Relaxed structures: HfZrN

Films of HfZrN with (010) faces were cut to different thicknesses. Each has the bulk's composition, and bare surfaces. Indices refer to the conventional cell of the ordered crystal (Cmmm). On the tetragonal axes of the simpler crystal in which Zr and Hf aren't told apart, (010) is of the type {110}. The in-plane lattice was held at the bulk's, and all atoms relaxed.

The (010) surface of HfZrN (Cmmm), 3.8 Å film, relaxed in PBE (VASP):
6
Lattice="7.5453 0 0 0 3.2796 0 0 0 16.138" pbc="T T F"
Zr 3.773 1.64 6.633
Hf 1.498 0 8.069
N 3.773 0 8.069
Hf 6.047 0 8.069
N 0 1.64 8.069
Zr 3.773 1.64 9.505

The (010) surface of HfZrN (Cmmm), 7.7 Å film, relaxed in PBE (VASP):
12
Lattice="7.5453 0 0 0 3.2796 0 0 0 19.9805" pbc="T T F"
Zr 3.773 1.64 6.68
Hf 1.514 0 8.031
Hf 6.031 0 8.031
N 0 1.64 7.958
N 3.773 0 8.139
Zr 3.773 1.64 9.658
Zr 0 1.64 10.323
N 0 0 11.841
Hf 2.259 0 11.949
Hf 5.287 0 11.949
N 3.773 1.64 12.023
Zr 0 1.64 13.3

The (010) surface of HfZrN (Cmmm), 11.5 Å film, relaxed in PBE (VASP):
18
Lattice="7.5453 0 0 0 3.2796 0 0 0 23.823" pbc="T T F"
Zr 3.773 1.64 6.659
N 0 1.64 7.98
Hf 1.51 0 8.058
N 3.773 0 8.109
Hf 6.035 0 8.058
Zr 3.773 1.64 9.639
Zr 0 1.64 10.352
N 0 0 11.911
Hf 2.228 0 11.911
Hf 5.318 0 11.911
N 3.773 1.64 11.911
Zr 0 1.64 13.471
Zr 3.773 1.64 14.184
N 3.773 0 15.714
Hf 1.51 0 15.765
Hf 6.035 0 15.765
N 0 1.64 15.843
Zr 3.773 1.64 17.164

The (010) surface of HfZrN (Cmmm), 15.4 Å film, relaxed in PBE (VASP):
24
Lattice="7.5453 0 0 0 3.2796 0 0 0 27.6655" pbc="T T F"
Zr 3.773 1.64 6.66
N 0 1.64 7.972
Hf 1.511 0 8.055
N 3.773 0 8.115
Hf 6.034 0 8.055
Zr 3.773 1.64 9.65
Zr 0 1.64 10.345
N 0 0 11.899
Hf 2.23 0 11.927
Hf 5.315 0 11.927
N 3.773 1.64 11.918
Zr 0 1.64 13.47
Zr 3.773 1.64 14.196
Hf 1.543 0 15.738
Hf 6.003 0 15.738
N 0 1.64 15.748
N 3.773 0 15.766
Zr 3.773 1.64 17.32
Zr 0 1.64 18.016
N 0 0 19.551
Hf 2.261 0 19.611
Hf 5.284 0 19.611
N 3.773 1.64 19.693
Zr 0 1.64 21.006
